CdZn4Se4Te (I-4m2)

The starting structure is that of CdZn4Se5 (I-4m2), with 1/5 of the Se replaced by Te in one ordered arrangement.

The geometry is from r2SCAN (VASP, 450 eV cutoff) under symmetry constraints. Single-point runs followed with the hybrid HSE06 (VASP). Values from PBEsol (VASP) and the machine-learned potential PET-OMAD-S follow a separate relaxation.

Computing times, on virtual CPUs of a shared Intel Xeon server
Method | k-points | One run
r2SCAN (VASP) | 6×6×6 | 3.8 min on 4 CPUs
PBEsol (VASP) | 6×6×6 | 3 min on 1 CPU
mBEEF (VASP) | 6×6×6 | 8.1 min on 2 CPUs
HSE06 (VASP) | 4×4×4 | 12 min on 16 CPUs
PET-OMAD-S | n/a | under 1 s on 1 CPU
One run is the wall time to compute the 10-atom cell from scratch, at fixed geometry with those k-points, plus any analysis of its bands, orbitals and charges, which differs between methods.

Spin-orbit coupling is left out of the properties listed below, though the crystal holds Te.

Property | r2SCAN | HSE06 | PBEsol | PET-OMAD-S
Band gap (eV) | 1.38 | 1.87 | 0.81 | n/a
Formation energy (eV/atom) | −0.753 | n/a | −0.574 | −0.582
Volume per atom (Å³) | 25.02 | n/a | 24.59 | 24.57
Bulk modulus (GPa) | n/a | n/a | 59 | 57
Harmonic-mean electron mass (m_e) | 0.115 | n/a | 0.077 | n/a
Harmonic-mean hole mass (m_e) | 0.27 | n/a | 0.19 | n/a
Shear modulus (GPa) | n/a | n/a | 24 | 23

In r2SCAN the gap is direct; the valence edge is mainly Se p and Te p; the conduction edge is mainly Zn s and Se s.

At 0 K, PBEsol finds no imaginary vibration at the zone centre.

data_CdZn4Se4Te
_symmetry_space_group_name_H-M 'I-4m2'
_symmetry_Int_Tables_number 119
_cell_length_a 4.134
_cell_length_b 4.134
_cell_length_c 29.278
_cell_angle_alpha 90
_cell_angle_beta 90
_cell_angle_gamma 90
loop_
_atom_site_label
_atom_site_fract_x
_atom_site_fract_y
_atom_site_fract_z
Zn1 0 0 0.1022
Zn2 0 0 0.3043
Se1 0.5 0 0.1488
Se2 0 0.5 0.0561
Cd1 0 0 0.5
Te1 0 0.5 0.25

Cd has 4 Se at 2.64 Å.